Relaxed structures: Rb2NaNiF6

In Rb2NaNiF6, one Ni atom in 4 was replaced by Co or Pt. All runs used one cell of 40 atoms, in which the atoms and the lattice relaxed.

Rb2NaNiF6 (Fm-3m), spin-polarized, relaxed in r2SCAN:
{"group": "Fm-3m", "cell": {"a": 8.368}, "sites": [["F", "24e", 0, 0, 0.2715], ["Na", "4a", 0, 0, 0], ["Ni", "4b", 0, 0, 0.5], ["Rb", "8c", 0.25, 0.25, 0.25]]}

Co substituting for Ni in Rb2NaNiF6 (Fm-3m), 1 in 4, spin-polarized, relaxed in r2SCAN:
{"group": "Pm-3m", "cell": {"a": 8.383}, "sites": [["Co", "1b", 0.5, 0.5, 0.5], ["F", "6e", 0, 0, 0.2678], ["F", "6f", 0.2739, 0.5, 0.5], ["F", "12h", 0, 0.2275, 0.5], ["Na", "1a", 0, 0, 0], ["Na", "3c", 0, 0.5, 0.5], ["Ni", "3d", 0, 0, 0.5], ["Rb", "8g", 0.2441, 0.2441, 0.2441]]}

Co substituting for Ni in Rb2NaNiF6 (Fm-3m), 1 in 4, spin-polarized, relaxed in PBEsol (doubtful):
{"group": "Pm-3m", "cell": {"a": 8.353}, "sites": [["Co", "1b", 0.5, 0.5, 0.5], ["F", "6e", 0, 0, 0.2736], ["F", "6f", 0.2694, 0.5, 0.5], ["F", "12h", 0, 0.2246, 0.5], ["Na", "1a", 0, 0, 0], ["Na", "3c", 0, 0.5, 0.5], ["Ni", "3d", 0, 0, 0.5], ["Rb", "8g", 0.2489, 0.2489, 0.2489]]}

Pt substituting for Ni in Rb2NaNiF6 (Fm-3m), 1 in 4, spin-polarized, relaxed in PBEsol (doubtful: two programs disagree under PBEsol):
{"group": "Pm-3m", "cell": {"a": 8.436}, "sites": [["F", "6e", 0, 0, 0.2691], ["F", "6f", 0.2703, 0.5, 0.5], ["F", "12h", 0, 0.2305, 0.5], ["Na", "1a", 0, 0, 0], ["Na", "3c", 0, 0.5, 0.5], ["Ni", "3d", 0, 0, 0.5], ["Pt", "1b", 0.5, 0.5, 0.5], ["Rb", "8g", 0.2396, 0.2396, 0.2396]]}
